Monoclinic Hf2TaTi2NbC6 from first principles

This crystal was derived from Hf2TaTi3C6 (C2/m; itself made from TiC by substitution) by replacing 33.3% of the Ti by Nb in an ordered pattern.

Method
Our DFT code relaxed the cell in r2SCAN, with our DFT code's soft PAW datasets, plane waves to 500 eV, Gaussian smearing of 0.1 eV. A copy was also relaxed with PBE (VASP) and the machine-learned potential MACE-MPA-0.

Computing times, on virtual CPUs of a shared Intel Xeon (Granite Rapids) server
Method | k-points | One run
r2SCAN (our DFT code) | 8×8×7 | 3.5 min on 2 CPUs
r2SCAN (VASP) | 8×8×7 | not given
PBE (VASP) | 8×8×7 | not given
revTPSS (VASP) | 8×8×7 | not given
MACE-MPA-0 | n/a | under 1 s on 1 CPU
One run is the wall time to compute the 12-atom cell from scratch, at fixed geometry with those k-points, plus any analysis of its bands, orbitals and charges, which differs between methods.

The density of states is a broadened average over interpolated bands, and can be 20% or more from the value at the Fermi level itself. The formation energy's elemental references include diamond-cubic C.

Structure
Monoclinic, C2/m (No. 12), with a = 5.486 Å, b = 9.525 Å, c = 5.482 Å, β = 109.4°
C 4i (0.243, 0, 0.740), 8j (0.251, 0.165, 0.258)
Nb 2a (0, 0, 0)
Ti 4h (0, 0.167, 1/2)
Hf 4g (0, 0.332, 0)
Ta 2d (0, 1/2, 1/2)

Properties
Property | r2SCAN | PBE | MACE-MPA-0
Formation energy (eV/atom) | −0.990 | −0.866 | −0.857
Volume per atom (Å³) | 11.26 | 11.32 | 11.36
Bulk modulus (GPa) | n/a | n/a | 287
Density of states within 0.4 eV of E_F (states/eV per atom) | 0.24 | 0.26 | n/a

It has no band gap in r2SCAN.

Stability
At 0 K, MACE-MPA-0 finds no imaginary vibration at the zone centre. Its r2SCAN energy of mixing from Hf2TaTi3C6 and Hf2TaNb3C6 in the C2/m structure is −8 meV/atom.